Relaxed structures: Ca2Si

A uniaxial stress strained Ca2Si along [001]. Positive strain is tensile. The atoms and the rest of the lattice relaxed, so that the only stress is the imposed one.

Ca2Si (Fm-3m), relaxed in WC (SIESTA):
{"group": "Fm-3m", "cell": {"a": 7.097}, "sites": [["Ca", "8c", 0.25, 0.25, 0.25], ["Si", "4a", 0, 0, 0]]}

Ca2Si (Fm-3m), +1.5% uniaxial strain along [001], relaxed in r2SCAN (VASP):
{"group": "I4/mmm", "cell": {"a": 5.059, "c": 7.276}, "sites": [["Ca", "4d", 0, 0.5, 0.25], ["Si", "2a", 0, 0, 0]]}

Ca2Si (Fm-3m), +1.5% uniaxial strain along [001], relaxed in PBEsol (Quantum ESPRESSO):
{"group": "I4/mmm", "cell": {"a": 5.002, "c": 7.197}, "sites": [["Ca", "4d", 0, 0.5, 0.25], ["Si", "2a", 0, 0, 0]]}

Ca2Si (Fm-3m), +1.5% uniaxial strain along [001], relaxed in LDA (GPAW):
{"group": "I4/mmm", "cell": {"a": 4.947, "c": 7.119}, "sites": [["Ca", "4d", 0, 0.5, 0.25], ["Si", "2a", 0, 0, 0]]}

Ca2Si (Fm-3m), +1.5% uniaxial strain along [001], relaxed in WC (SIESTA):
{"group": "I4/mmm", "cell": {"a": 5.008, "c": 7.203}, "sites": [["Ca", "4d", 0, 0.5, 0.25], ["Si", "2a", 0, 0, 0]]}

Ca2Si (Fm-3m), +3% uniaxial strain along [001], relaxed in r2SCAN (VASP):
{"group": "I4/mmm", "cell": {"a": 5.049, "c": 7.384}, "sites": [["Ca", "4d", 0, 0.5, 0.25], ["Si", "2a", 0, 0, 0]]}

Ca2Si (Fm-3m), +3% uniaxial strain along [001], relaxed in PBEsol (Quantum ESPRESSO):
{"group": "I4/mmm", "cell": {"a": 4.992, "c": 7.303}, "sites": [["Ca", "4d", 0, 0.5, 0.25], ["Si", "2a", 0, 0, 0]]}

Ca2Si (Fm-3m), +3% uniaxial strain along [001], relaxed in LDA (GPAW):
{"group": "I4/mmm", "cell": {"a": 4.935, "c": 7.224}, "sites": [["Ca", "4d", 0, 0.5, 0.25], ["Si", "2a", 0, 0, 0]]}

Ca2Si (Fm-3m), +3% uniaxial strain along [001], relaxed in WC (SIESTA):
{"group": "I4/mmm", "cell": {"a": 4.997, "c": 7.309}, "sites": [["Ca", "4d", 0, 0.5, 0.25], ["Si", "2a", 0, 0, 0]]}

Ca2Si (Fm-3m), +4.5% uniaxial strain along [001], relaxed in r2SCAN (VASP):
{"group": "I4/mmm", "cell": {"a": 5.04, "c": 7.491}, "sites": [["Ca", "4d", 0, 0.5, 0.25], ["Si", "2a", 0, 0, 0]]}

Ca2Si (Fm-3m), +4.5% uniaxial strain along [001], relaxed in PBEsol (Quantum ESPRESSO):
{"group": "I4/mmm", "cell": {"a": 4.982, "c": 7.41}, "sites": [["Ca", "4d", 0, 0.5, 0.25], ["Si", "2a", 0, 0, 0]]}

Ca2Si (Fm-3m), +4.5% uniaxial strain along [001], relaxed in LDA (GPAW):
{"group": "I4/mmm", "cell": {"a": 4.924, "c": 7.33}, "sites": [["Ca", "4d", 0, 0.5, 0.25], ["Si", "2a", 0, 0, 0]]}

Ca2Si (Fm-3m), +4.5% uniaxial strain along [001], relaxed in WC (SIESTA):
{"group": "I4/mmm", "cell": {"a": 4.987, "c": 7.416}, "sites": [["Ca", "4d", 0, 0.5, 0.25], ["Si", "2a", 0, 0, 0]]}

Ca2Si (Fm-3m), +4.5% uniaxial strain along [001], other dimensions held, relaxed in r2SCAN (VASP):
{"group": "I4/mmm", "cell": {"a": 5.069, "c": 7.491}, "sites": [["Ca", "4d", 0, 0.5, 0.25], ["Si", "2a", 0, 0, 0]]}

Ca2Si (Fm-3m), +4.5% uniaxial strain along [001], other dimensions held, relaxed in PBEsol (Quantum ESPRESSO):
{"group": "I4/mmm", "cell": {"a": 5.014, "c": 7.41}, "sites": [["Ca", "4d", 0, 0.5, 0.25], ["Si", "2a", 0, 0, 0]]}

Ca2Si (Fm-3m), +4.5% uniaxial strain along [001], other dimensions held, relaxed in LDA (GPAW):
{"group": "I4/mmm", "cell": {"a": 4.96, "c": 7.33}, "sites": [["Ca", "4d", 0, 0.5, 0.25], ["Si", "2a", 0, 0, 0]]}

Ca2Si (Fm-3m), +4.5% uniaxial strain along [001], other dimensions held, relaxed in WC (SIESTA):
{"group": "I4/mmm", "cell": {"a": 5.018, "c": 7.416}, "sites": [["Ca", "4d", 0, 0.5, 0.25], ["Si", "2a", 0, 0, 0]]}
